CoCu2 (P2/m)

The starting structure is that of Cu (Fm-3m), with 1/3 of the Cu replaced by Co in one ordered arrangement.

How was it computed?
The geometry is from r2SCAN (our DFT code, 500 eV cutoff) under symmetry constraints. Single-point runs followed with the hybrid HSE06 (our DFT code). Values from PBEsol (our DFT code) and the machine-learned potential SevenNet-0 follow a separate relaxation.

Computing times, on virtual CPUs of a shared AMD EPYC server
Method | k-points | One run
r2SCAN (our DFT code) | 8×14×6 | 82 s on 2 CPUs
r2SCAN (VASP) | 8×14×6 | not given
PBEsol (our DFT code) | 8×14×6 | 97 s on 1 CPU
r2SCAN (our DFT code, second run) | 8×14×6 | 1.9 min on 1 CPU
HSE06 (our DFT code) | 8×13×6 | 1.7 min on 12 CPUs
HSEsol (our DFT code) | 8×13×6 | 1.9 min on 12 CPUs
SevenNet-0 | n/a | under 1 s on 1 CPU
PBEsol+DMFT (w2dynamics) | 14×8×6 | not given
One run is the wall time to compute the 6-atom cell from scratch, at fixed geometry with those k-points, plus any analysis of its bands, orbitals and charges, which differs between methods. DMFT's k-points and times are for primitive cells, which can have fewer atoms, and one run covers its bands and all the iterations of its loop.

r2SCAN tends to overstate a metal's moments. HSE06 tends to make a metal's bands too wide and its moments too large, so a GGA is often nearer to measurement. The density of states is a broadened average over interpolated bands, and can be 20% or more from the value at the Fermi level itself. Bulk CoCu2 was computed with parallel spins. At its relaxed geometry under PBEsol, one antiparallel start ends within 15 meV per magnetic atom, so the true order is left open.

Where are the atoms?
The crystal is monoclinic (P2/m). Its primitive cell in POSCAR format:
CoCu2
1.0
4.4568 0 -0.0967
0 2.446 0
-0.1364 0 6.2169
Co Cu
2 4
Direct
0.6529 0 0.6594
0.3471 0 0.3406
0 0 0
0.5 0.5 0
0.1549 0.5 0.669
0.8451 0.5 0.331

What is known of its stability?
At 0 K, PBEsol finds no imaginary vibration at the zone centre. In r2SCAN it is unstable against its elements.

What does the calculation predict?
Formation energy (eV/atom): r2SCAN gives 0.130, PBEsol gives 0.136, SevenNet-0 gives 0.145
Spin moment per atom (μB): r2SCAN gives 0.60, HSE06 gives 0.70, PBEsol gives 0.54
Volume per atom (Å³): r2SCAN gives 11.29, PBEsol gives 11.04, SevenNet-0 gives 11.55
Bulk modulus (GPa): PBEsol gives 186, SevenNet-0 gives 158
Density of states at E_F (states/eV per atom): r2SCAN gives 0.56, HSE06 gives 0.22, PBEsol gives 0.82
Shear modulus (GPa): PBEsol gives 69, SevenNet-0 gives 44
Debye temperature from elasticity (K): PBEsol gives 408, SevenNet-0 gives 330

It has no band gap in r2SCAN. It has none in HSE06 or HSEsol either. Dynamical mean-field theory (PBEsol+DMFT in w2dynamics; U = 7.3 eV and J = 0.88 eV on Co d) describes the paramagnet at 600 K. Such results depend on U and J. The paramagnet is a metal whose quasiparticles are damped, so its mass enhancement is rough. It has a mass enhancement of 3.2 and unscreened d moments of up to 1.1 μB.